Monoclinic Rb2NaInBr4 from first principles

Rb2NaInBr4 was modelled from Rb2TlInBr4 (P2/m) by replacing Tl by Na.

The geometry is from r2SCAN (our DFT code, 500 eV cutoff) under symmetry constraints. Single-point runs followed with the hybrid HSE06 (our DFT code). Values from PBEsol (our DFT code) follow a separate relaxation.

Computing times, on virtual CPUs of a shared Intel Xeon server
Method | k-points | One run
r2SCAN (our DFT code) | 3×5×3 | 68 s on 1 CPU
PBEsol (our DFT code) | 3×5×3 | 27 s on 1 CPU
r2SCAN+rVV10+SOC (our DFT code) | 3×5×3 | 69 s on 2 CPUs
rMS-RPBEl (VASP) | 3×5×3 | not given
HSE06 (our DFT code) | 2×3×2 | 68 s on 1 CPU
RS-DDH (our DFT code) | 2×3×2 | 77 s on 1 CPU
One run is the wall time to compute the 8-atom cell from scratch, at fixed geometry with those k-points, plus any analysis of its bands, orbitals and charges, which differs between methods. One run of RS-DDH (our DFT code) leaves out the run for its permittivity.

The formation energy's elemental references include the Br2 molecule.

Property | r2SCAN | HSE06 | PBEsol
Band gap (eV) | 3.17 | 3.62 | 2.68
Formation energy (eV/atom) | −1.689 | n/a | −1.496
Volume per atom (Å³) | 36.47 | n/a | 35.16
Mean static permittivity | 10.0 | n/a | 9.5
Bulk modulus (GPa) | n/a | n/a | 17
Harmonic-mean electron mass (m_e) | 0.617 | n/a | 0.561

In r2SCAN the gap is indirect; the valence edge is mainly Br p and In s; the conduction edge is mainly In p and Rb s. rMS-RPBEl in the program VASP disagrees on the volume per atom, giving 40.82 Å³. The hybrid RS-DDH in our DFT code disagrees on the band gap, giving 4.74 eV.

At 0 K, r2SCAN finds no imaginary vibration at the zone centre.

data_Rb2NaInBr4
_symmetry_space_group_name_H-M 'P2/m'
_symmetry_Int_Tables_number 10
_cell_length_a 8.059
_cell_length_b 4.677
_cell_length_c 8.196
_cell_angle_alpha 90
_cell_angle_beta 109.18
_cell_angle_gamma 90
loop_
_atom_site_label
_atom_site_fract_x
_atom_site_fract_y
_atom_site_fract_z
Br1 0.7221 0 0.2279
Br2 0.2717 0.5 0.2398
Rb1 0 0 0
Rb2 0 0.5 0.5
In1 0.5 0 0.5
Na1 0.5 0.5 0